Relaxed structures: BaSrMg2Bi4

Films of BaSrMg2Bi4 with (100) faces were cut to different thicknesses. Each has the bulk's composition, and bare surfaces. The in-plane lattice was held at the bulk's, and all atoms relaxed.

The (100) surface of BaSrMg2Bi4 (I4mm), 4.6 Å film, relaxed in PBEsol:
16
Lattice="23.8345 0 0 0 4.6304 0 0 0 15.3151" pbc="T T F"
Bi 16.182 2.315 3.971
Bi 21.653 0 4.197
Mg 14.789 0 4.916
Sr 18.429 0 4.866
Bi 20.905 2.315 6.136
Mg 15.499 2.315 6.806
Ba 23.672 0 6.969
Bi 2.284 2.315 7.55
Bi 14.202 0 7.765
Ba 11.755 2.315 8.346
Mg 3.582 0 8.51
Bi 8.988 0 9.179
Mg 2.872 2.315 10.4
Sr 6.512 2.315 10.449
Bi 9.735 2.315 11.118
Bi 4.265 0 11.344

The (100) surface of BaSrMg2Bi4 (I4mm), 4.6 Å film, relaxed in r2SCAN:
16
Lattice="24.5646 0 0 0 4.6679 0 0 0 15.3151" pbc="T T F"
Bi 22.281 0 4.02
Bi 16.742 2.334 4.072
Sr 19.057 0 4.818
Mg 15.339 0 4.907
Bi 21.589 2.334 5.996
Ba 24.405 0 6.773
Mg 15.849 2.334 6.851
Bi 2.238 2.334 7.62
Bi 14.521 0 7.695
Mg 3.567 0 8.464
Ba 12.122 2.334 8.542
Bi 9.306 0 9.319
Mg 3.057 2.334 10.409
Sr 6.775 2.334 10.497
Bi 4.46 0 11.243
Bi 9.999 2.334 11.295

The (100) surface of BaSrMg2Bi4 (I4mm), 6.9 Å film, relaxed in PBEsol:
24
Lattice="23.8345 0 0 0 4.6304 0 0 0 17.6302" pbc="T T F"
Bi 1.83 2.315 6.268
Bi 16.714 2.315 6.287
Bi 9.216 0 6.432
Ba 11.845 2.315 6.479
Mg 3.339 0 6.625
Mg 15.188 0 6.647
Bi 20.928 0 6.744
Sr 6.743 2.315 6.722
Ba 0.281 0 8.815
Bi 5.378 0 8.815
Bi 13.119 0 8.815
Sr 18.053 0 8.815
Mg 3.345 2.315 8.815
Bi 9.3 2.315 8.815
Mg 15.139 2.315 8.815
Bi 21.011 2.315 8.815
Bi 20.928 0 10.886
Sr 6.743 2.315 10.908
Mg 3.339 0 11.005
Mg 15.188 0 10.983
Bi 9.216 0 11.198
Ba 11.845 2.315 11.152
Bi 16.714 2.315 11.343
Bi 1.83 2.315 11.362

The (100) surface of BaSrMg2Bi4 (I4mm), 6.9 Å film, relaxed in r2SCAN:
24
Lattice="24.5646 0 0 0 4.6679 0 0 0 17.6302" pbc="T T F"
Bi 1.944 2.334 6.279
Bi 17.18 2.334 6.3
Bi 9.463 0 6.376
Ba 12.134 2.334 6.506
Mg 3.419 0 6.627
Mg 15.695 0 6.654
Bi 21.597 0 6.742
Sr 6.975 2.334 6.731
Ba 0.287 0 8.815
Bi 5.47 0 8.815
Bi 13.615 0 8.815
Sr 18.642 0 8.815
Mg 3.47 2.334 8.815
Bi 9.543 2.334 8.815
Mg 15.6 2.334 8.815
Bi 21.673 2.334 8.815
Bi 21.597 0 10.888
Sr 6.975 2.334 10.899
Mg 3.419 0 11.003
Mg 15.695 0 10.976
Ba 12.134 2.334 11.124
Bi 9.463 0 11.254
Bi 17.18 2.334 11.33
Bi 1.944 2.334 11.351

The (100) surface of BaSrMg2Bi4 (I4mm), 9.3 Å film, relaxed in PBEsol:
32
Lattice="23.8345 0 0 0 4.6304 0 0 0 19.9453" pbc="T T F"
Bi 2.169 2.315 6.115
Bi 16.519 2.315 6.284
Bi 20.971 0 6.353
Mg 3.595 0 6.682
Mg 15.047 0 6.789
Ba 11.835 2.315 6.854
Bi 9.152 0 7.008
Sr 6.601 2.315 7.066
Ba 0.136 0 8.243
Bi 21.078 2.315 8.319
Sr 18.314 0 8.427
Mg 3.354 2.315 8.801
Mg 15.067 2.315 8.848
Bi 5.311 0 9.1
Bi 13.134 0 9.097
Bi 9.206 2.315 9.126
Bi 21.123 0 10.819
Bi 1.217 2.315 10.849
Bi 17.229 2.315 10.845
Mg 3.149 0 11.097
Mg 15.272 0 11.144
Sr 6.397 2.315 11.518
Bi 9.16 0 11.626
Ba 12.053 2.315 11.702
Sr 18.518 0 12.879
Bi 21.07 2.315 12.937
Ba 23.752 0 13.091
Mg 3.13 2.315 13.156
Mg 15.512 2.315 13.263
Bi 9.054 2.315 13.593
Bi 4.602 0 13.661
Bi 14.086 0 13.831

The (100) surface of BaSrMg2Bi4 (I4mm), 9.3 Å film, relaxed in r2SCAN:
32
Lattice="24.5646 0 0 0 4.6679 0 0 0 19.9453" pbc="T T F"
Bi 2.215 2.334 6.101
Bi 21.609 0 6.268
Bi 17.034 2.334 6.277
Mg 3.628 0 6.631
Mg 15.585 0 6.747
Ba 12.163 2.334 6.919
Bi 9.409 0 6.97
Sr 6.814 2.334 7.099
Ba 0.081 0 8.188
Bi 21.753 2.334 8.233
Sr 18.937 0 8.382
Mg 3.447 2.334 8.758
Mg 15.57 2.334 8.82
Bi 5.364 0 9.048
Bi 13.679 0 9.065
Bi 9.455 2.334 9.102
Bi 21.738 0 10.844
Bi 1.397 2.334 10.881
Bi 17.646 2.334 10.898
Mg 3.288 0 11.125
Mg 15.729 0 11.188
Sr 6.655 2.334 11.564
Bi 9.47 0 11.712
Ba 12.363 2.334 11.758
Sr 19.096 0 12.846
Ba 24.445 0 13.026
Bi 21.691 2.334 12.975
Mg 3.302 2.334 13.198
Mg 15.91 2.334 13.314
Bi 4.752 0 13.668
Bi 9.327 2.334 13.677
Bi 14.497 0 13.845

The (100) surface of BaSrMg2Bi4 (I4mm), 11.6 Å film, relaxed in PBEsol:
40
Lattice="23.8345 0 0 0 4.6304 0 0 0 22.2603" pbc="T T F"
Bi 1.98 2.315 6.222
Bi 9.074 0 6.415
Bi 16.902 2.315 6.369
Ba 11.687 2.315 6.479
Mg 3.487 0 6.628
Mg 15.301 0 6.56
Sr 6.62 2.315 6.735
Bi 20.784 0 7.087
Ba 0.335 0 8.535
Bi 13.175 0 8.7
Mg 15.064 2.315 8.664
Mg 3.408 2.315 8.802
Bi 9.174 2.315 8.788
Bi 5.353 0 8.917
Sr 18.005 0 8.856
Bi 21.495 2.315 8.978
Mg 3.341 0 11.13
Bi 9.22 0 11.13
Mg 14.931 0 11.13
Bi 20.758 0 11.13
Bi 1.476 2.315 11.13
Sr 6.692 2.315 11.13
Ba 11.845 2.315 11.13
Bi 16.772 2.315 11.13
Bi 5.353 0 13.343
Bi 21.495 2.315 13.282
Sr 18.005 0 13.405
Mg 3.408 2.315 13.458
Bi 9.174 2.315 13.472
Bi 13.175 0 13.561
Mg 15.064 2.315 13.596
Ba 0.335 0 13.725
Bi 20.784 0 15.174
Sr 6.62 2.315 15.526
Mg 3.487 0 15.632
Mg 15.301 0 15.701
Bi 9.074 0 15.845
Ba 11.687 2.315 15.782
Bi 16.902 2.315 15.891
Bi 1.98 2.315 16.039

The (100) surface of BaSrMg2Bi4 (I4mm), 11.6 Å film, relaxed in r2SCAN:
40
Lattice="24.5646 0 0 0 4.6679 0 0 0 22.2603" pbc="T T F"
Bi 2.045 2.334 6.205
Bi 9.345 0 6.338
Bi 17.351 2.334 6.355
Ba 11.997 2.334 6.496
Mg 3.525 0 6.591
Mg 15.798 0 6.564
Sr 6.873 2.334 6.744
Bi 21.451 0 7.051
Ba 0.31 0 8.517
Bi 13.682 0 8.694
Mg 15.542 2.334 8.665
Sr 18.608 0 8.809
Mg 3.513 2.334 8.759
Bi 9.443 2.334 8.77
Bi 5.416 0 8.868
Bi 22.152 2.334 8.953
Mg 3.472 0 11.13
Bi 9.475 0 11.13
Mg 15.431 0 11.13
Bi 21.387 0 11.13
Bi 1.655 2.334 11.13
Sr 6.919 2.334 11.13
Ba 12.156 2.334 11.13
Bi 17.256 2.334 11.13
Bi 22.152 2.334 13.308
Bi 5.416 0 13.393
Sr 18.608 0 13.451
Mg 3.513 2.334 13.502
Bi 9.443 2.334 13.49
Bi 13.682 0 13.566
Mg 15.542 2.334 13.595
Ba 0.31 0 13.744
Bi 21.451 0 15.21
Sr 6.873 2.334 15.516
Mg 3.525 0 15.669
Mg 15.798 0 15.696
Ba 11.997 2.334 15.765
Bi 9.345 0 15.922
Bi 17.351 2.334 15.905
Bi 2.045 2.334 16.055
